Crystal record: LiSbTe2 (P4mm)

The starting structure is a calculated one from the Alexandria database (agm003182517).

VASP relaxed the cell in HSE06, with PBE PAW potentials (Li_sv, Sb_GW, Te_GW), a 520 eV cutoff, Gaussian smearing of 0.02 eV, 25% exact exchange screened at 0.2 1/Å, and energies, forces and stresses corrected to twice the k-points along each axis by r2SCAN's change. That geometry also served for RPA@r2SCAN (VASP). A copy was also relaxed with r2SCAN (VASP).

Computing times, on virtual CPUs of a shared Intel Xeon server
Method | k-points | One run
HSE06 (VASP) | 6×6×4 | not given
r2SCAN (VASP) | 7×7×4 | not given
SCAN (GPAW) | 7×7×4 | 77 s on 2 CPUs
TASK (GPAW) | 7×7×4 | 32 s on 2 CPUs
sX-LDA (VASP) | 4×4×3 | not given
RPA@r2SCAN (VASP) | n/a | not given
One run is the wall time to compute the 4-atom cell from scratch, at fixed geometry with those k-points, plus any analysis of its bands, orbitals and charges, which differs between methods. Semilocal runs correct the energies, forces and stresses of HSE06 (VASP) and sX-LDA (VASP) for a coarse k-mesh, and a single run's time leaves them out. The RPA's time for a cell covers about twenty starts of its program, on the primitive cell and several k-meshes, which count as one run.

Spin-orbit coupling is left out of the properties listed below, though the crystal holds Sb and Te. The RPA's numerical error is about 5 meV per atom in a crystal with a clear gap and 15 in one without, or at times three times that, so it doesn't resolve smaller differences.

The crystal is tetragonal (P4mm). Its primitive cell in JSON:
{"lattice_angstrom": [[4.2629, 0.0, 0.0], [0.0, 4.2629, 0.0], [0.0, 0.0, 6.3856]], "species": ["Li", "Sb", "Te", "Te"], "fractional": [[0.0, 0.0, 0.9985], [0.5, 0.5, 0.4491], [0.0, 0.0, 0.5327], [0.5, 0.5, 0.0233]]}

At 0 K, PBEsol in the program Quantum ESPRESSO finds it unstable against strain.

Method | Band gap (eV) | Formation energy (eV/atom) | Volume per atom (Å³)
HSE06 | 0.14 | −0.478 | 29.01
r2SCAN | 0.17 | −0.500 | 29.72
RPA@r2SCAN | n/a | −0.476 | n/a

The HSE06 gap is so narrow that the bands may be crossed or inverted.

A sample of this composition has been made, with a cell that fits Fm-3m (Evain et al., 1992).